Crystal record: Ca2HfZrS6 (Pmc21)

Ca2HfZrS6 was modelled from SrZrS3 (Pnma) by replacing Sr by Ca, then replacing 50% of the Zr by Hf in an ordered pattern.

Our DFT code relaxed the cell in PBEsol, with our DFT code's soft PAW datasets, plane waves to 420 eV, Gaussian smearing of 0.02 eV. That geometry also served for the hybrid HSE06@PBE (GPAW). A copy was also relaxed with the machine-learned potential MACE-MPA-0.

Computing times, on virtual CPUs of a shared Intel Xeon (Granite Rapids) server
Method | k-points | One run
PBEsol (our DFT code) | 3×5×2 | 73 s on 1 CPU
r2SCAN (our DFT code) | 3×5×2 | 2.6 min on 1 CPU
HSE06@PBE (GPAW) | 2×3×1 | not given
MACE-MPA-0 | n/a | under 1 s on 1 CPU
One run is the wall time to compute the 20-atom cell from scratch, at fixed geometry with those k-points, plus any analysis of its bands, orbitals and charges, which differs between methods.

The formation energy's elemental references include the S8 molecule.

The crystal is orthorhombic (Pmc21). Its primitive cell in fractional coordinates:
a, b, c = 8.191, 3.685, 13.811 Å; α, β, γ = 90°, 90°, 90°
S 0.6579 0.75 0.4597
S 0.1764 0.25 0.794
S 0.5007 0.25 0.1048
S 0.0007 0.25 0.3952
S 0.3396 0.25 0.5434
S 0.9975 0.75 0.6046
S 0.1579 0.75 0.0403
S 0.6764 0.25 0.706
S 0.3236 0.75 0.2914
S 0.8236 0.75 0.2086
S 0.8396 0.25 0.9566
S 0.4975 0.75 0.8954
Ca 0.0997 0.25 0.1994
Ca 0.9009 0.75 0.7995
Ca 0.5997 0.25 0.3006
Ca 0.4009 0.75 0.7005
Zr 0.6954 0.75 0.0465
Zr 0.1954 0.75 0.4535
Hf 0.8081 0.25 0.5461
Hf 0.3081 0.25 0.9539

Property | Method and value
Band gap (eV) | PBEsol gives 0.44, HSE06@PBE gives 1.50
Formation energy (eV/atom) | PBEsol gives −1.821, MACE-MPA-0 gives −1.745
Volume per atom (Å³) | PBEsol gives 20.85, MACE-MPA-0 gives 21.90
Bulk modulus (GPa) | MACE-MPA-0 gives 53

In PBEsol the gap is direct; the valence edge is mainly S p; the conduction edge is mainly Zr d and Hf d.

At 0 K, MACE-MPA-0 finds no imaginary vibration in a supercell of 40 atoms.